Computed properties of PtAg2Cu3 (Pmmm)

The starting structure is that of Cu (Fm-3m), with 1/3 of the Cu replaced by Ag and 1/6 of the Cu replaced by Pt in one ordered arrangement.

How was it computed?
Our DFT code relaxed the cell in r2SCAN, with our DFT code's soft PAW datasets, plane waves to 500 eV, Gaussian smearing of 0.1 eV. A copy was also relaxed with PBEsol (our DFT code) and the machine-learned potential SevenNet-0.

Computing times, on virtual CPUs of a shared AMD EPYC server
Method | k-points | One run
r2SCAN (our DFT code) | 15×11×5 | 94 s on 1 CPU
r2SCAN (VASP) | 15×11×5 | not given
PBEsol (our DFT code) | 15×11×5 | 47 s on 1 CPU
r2SCAN+SOC (our DFT code) | 15×11×5 | 2.2 min on 2 CPUs
rMS-RPBEl (VASP) | 15×11×5 | not given
HSE06 (our DFT code) | 14×10×5 | 84 s on 8 CPUs
SevenNet-0 | n/a | under 1 s on 1 CPU
One run is the wall time to compute the 6-atom cell from scratch, at fixed geometry with those k-points, plus any analysis of its bands, orbitals and charges, which differs between methods.

The density of states is a broadened average over interpolated bands, and can be 20% or more from the value at the Fermi level itself.

Where are the atoms?
data_PtAg2Cu3
_symmetry_space_group_name_H-M 'Pmmm'
_symmetry_Int_Tables_number 47
_cell_length_a 2.739
_cell_length_b 3.768
_cell_length_c 8.223
_cell_angle_alpha 90
_cell_angle_beta 90
_cell_angle_gamma 90
loop_
_atom_site_label
_atom_site_fract_x
_atom_site_fract_y
_atom_site_fract_z
Cu1 0.5 0.5 0.3517
Cu2 0 0 0.5
Ag1 0 0 0.1855
Pt1 0.5 0.5 0

What does the calculation predict?
Property | Method and value
Formation energy (eV/atom) | r2SCAN gives 0.072, PBEsol gives 0.076, SevenNet-0 gives 0.082
Volume per atom (Å³) | r2SCAN gives 14.14, PBEsol gives 13.84, SevenNet-0 gives 14.67
Bulk modulus (GPa) | PBEsol gives 164, SevenNet-0 gives 114
Density of states at E_F (states/eV per atom) | r2SCAN gives 0.29, PBEsol gives 0.31
Shear modulus (GPa) | PBEsol gives 44, SevenNet-0 gives 20
Debye temperature from elasticity (K) | PBEsol gives 268, SevenNet-0 gives 184
Highest phonon at Γ (cm⁻¹) | PBEsol gives 218, SevenNet-0 gives 188

It has no band gap in r2SCAN. It has none in HSE06 either.

What is known of its stability?
At 0 K, PBEsol finds no imaginary vibration at the zone centre. In r2SCAN it is unstable against its elements.